Relaxed structures: Ti3RuCoCu

The Co and Ru atoms of Ti3RuCoCu were arranged in different patterns on the sites that they share. All patterns used one cell of 12 atoms with 4 of these sites, and the atoms and the lattice relaxed.

Ti3RuCoCu (P4mm), relaxed in PBEsol (Quantum ESPRESSO):
{"group": "P4mm", "cell": {"a": 3.008, "c": 9.002}, "sites": [["Co", "1a", 0, 0, 0.8342], ["Cu", "1a", 0, 0, 0.1628], ["Ru", "1a", 0, 0, 0.5035], ["Ti", "1b", 0.5, 0.5, 0.3354], ["Ti", "1b", 0.5, 0.5, 0.6731], ["Ti", "1b", 0.5, 0.5, 0.991]]}

Ti3RuCoCu (I4/mmm), I4/mmm order with 80% unlike pairs, spin-polarized, relaxed in PBEsol (Quantum ESPRESSO):
{"group": "I4/mmm", "cell": {"a": 4.212, "c": 18.409}, "sites": [["Co", "4e", 0, 0, 0.419], ["Cu", "4e", 0, 0, 0.2492], ["Ru", "4e", 0, 0, 0.0831], ["Ti", "4c", 0, 0.5, 0], ["Ti", "8g", 0, 0.5, 0.1642]]}
